Relaxed structures: Hf7C3

One point defect at a time was put into Hf7C3: C vacancy (site 2 of 2); Hf vacancy (site 1 of 4); Hf vacancy (site 2 of 4). The perfect cell has 30 atoms. Its lattice was held, and the atoms relaxed.

A neutral C vacancy (site 2 of 2) in Hf7C3 (R-3m), 30-atom cell, relaxed in r2SCAN:
{"group": "C2/m", "cell": {"a": 5.634, "b": 9.758, "c": 18.437, "beta": 95.85}, "sites": [["C", "4g", 0, 0.3333, 0], ["C", "4i", 0.1416, 0, 0.4244], ["C", "8j", 0.1416, 0.3333, 0.4247], ["Hf", "2d", 0, 0.5, 0.5], ["Hf", "4h", 0, 0.1668, 0.5], ["Hf", "4i", 0.0936, 0.5, 0.7885], ["Hf", "4i", 0.1813, 0.5, 0.0718], ["Hf", "4i", 0.2141, 0, 0.642], ["Hf", "8j", 0.0974, 0.1675, 0.7885], ["Hf", "8j", 0.1954, 0.1714, 0.0719], ["Hf", "8j", 0.2138, 0.3333, 0.6421]]}

A neutral C vacancy (site 2 of 2) in Hf7C3 (R-3m), 30-atom cell, relaxed in PBEsol:
{"group": "C2/m", "cell": {"a": 5.585, "b": 9.674, "c": 18.279, "beta": 95.85}, "sites": [["C", "4g", 0, 0.3333, 0], ["C", "4i", 0.1415, 0, 0.4242], ["C", "8j", 0.1415, 0.3333, 0.4244], ["Hf", "2d", 0, 0.5, 0.5], ["Hf", "4h", 0, 0.1668, 0.5], ["Hf", "4i", 0.0938, 0.5, 0.7885], ["Hf", "4i", 0.1824, 0.5, 0.0718], ["Hf", "4i", 0.2142, 0, 0.6425], ["Hf", "8j", 0.0975, 0.1677, 0.7886], ["Hf", "8j", 0.1949, 0.1709, 0.0719], ["Hf", "8j", 0.214, 0.3333, 0.6426]]}

A neutral Hf vacancy (site 1 of 4) in Hf7C3 (R-3m), 30-atom cell, relaxed in r2SCAN:
29
Lattice="4.8792 -2.817 0 4.8792 2.817 0 -1.6264 0.939 18.3411" pbc="T T T"
Hf 3.252 -1.878 1.256
Hf 1.626 0.939 1.292
Hf 4.879 0.939 1.292
Hf 1.632 -0.942 3.904
Hf 4.871 -0.943 3.902
Hf 3.252 1.887 3.902
Hf 3.251 -1.877 6.569
Hf 1.627 0.937 6.572
Hf 4.882 0.94 6.572
C -0.002 0.001 7.81
C 3.256 0.002 7.81
C 6.506 -0.004 7.81
Hf 1.627 -0.939 9.194
Hf 4.88 -0.939 9.17
Hf 3.253 1.878 9.17
C 3.254 -1.879 10.58
C 1.627 0.94 10.58
C 4.879 0.938 10.58
Hf -0.019 0.011 11.789
Hf 3.273 0.011 11.789
Hf 6.506 -0.023 11.789
Hf 4.879 -0.938 14.412
Hf 3.252 1.877 14.412
Hf -0.014 0.008 17.045
Hf 3.266 0.008 17.045
Hf 6.505 -0.016 17.045
C -1.619 0.935 18.303
C 1.626 0.949 18.304
C 4.871 0.934 18.304

A neutral Hf vacancy (site 1 of 4) in Hf7C3 (R-3m), 30-atom cell, relaxed in PBEsol:
29
Lattice="4.8371 -2.7927 0 4.8371 2.7927 0 -1.6124 0.9309 18.184" pbc="T T T"
Hf 3.225 -1.862 1.238
Hf 1.612 0.931 1.271
Hf 4.837 0.931 1.271
Hf 1.617 -0.934 3.873
Hf 4.83 -0.934 3.869
Hf 3.224 1.869 3.869
Hf 3.224 -1.861 6.511
Hf 1.613 0.929 6.514
Hf 4.839 0.931 6.514
C -0.002 0.001 7.741
C 3.227 0.001 7.742
C 6.45 -0.003 7.742
Hf 1.613 -0.931 9.122
Hf 4.837 -0.931 9.102
Hf 3.225 1.861 9.102
C 3.228 -1.864 10.498
C 1.613 0.934 10.498
C 4.834 0.929 10.498
Hf -0.012 0.007 11.707
Hf 3.237 0.007 11.708
Hf 6.45 -0.014 11.708
Hf 4.838 -0.931 14.29
Hf 3.225 1.861 14.29
Hf -0.009 0.005 16.878
Hf 3.233 0.005 16.876
Hf 6.449 -0.01 16.876
C -1.604 0.926 18.142
C 1.612 0.942 18.142
C 4.828 0.925 18.142

A neutral Hf vacancy (site 2 of 4) in Hf7C3 (R-3m), 30-atom cell, relaxed in r2SCAN:
{"group": "C2/m", "cell": {"a": 5.634, "b": 9.758, "c": 18.437, "beta": 95.85}, "sites": [["C", "2a", 0, 0, 0], ["C", "4g", 0, 0.3332, 0], ["C", "4i", 0.1167, 0, 0.4207], ["C", "8j", 0.152, 0.3216, 0.4206], ["Hf", "4h", 0, 0.1666, 0.5], ["Hf", "4i", 0.0955, 0.5, 0.787], ["Hf", "4i", 0.1913, 0.5, 0.0704], ["Hf", "4i", 0.2274, 0, 0.6387], ["Hf", "8j", 0.0971, 0.1663, 0.7892], ["Hf", "8j", 0.1898, 0.1672, 0.0712], ["Hf", "8j", 0.2056, 0.3406, 0.6386]]}

A neutral Hf vacancy (site 2 of 4) in Hf7C3 (R-3m), 30-atom cell, relaxed in PBEsol:
{"group": "C2/m", "cell": {"a": 5.585, "b": 9.674, "c": 18.279, "beta": 95.85}, "sites": [["C", "2a", 0, 0, 0], ["C", "4g", 0, 0.3333, 0], ["C", "4i", 0.1187, 0, 0.4208], ["C", "8j", 0.151, 0.3226, 0.4208], ["Hf", "4h", 0, 0.1666, 0.5], ["Hf", "4i", 0.0959, 0.5, 0.7866], ["Hf", "4i", 0.1912, 0.5, 0.0708], ["Hf", "4i", 0.227, 0, 0.6396], ["Hf", "8j", 0.0965, 0.1667, 0.7883], ["Hf", "8j", 0.19, 0.1671, 0.0713], ["Hf", "8j", 0.2062, 0.3403, 0.6394]]}
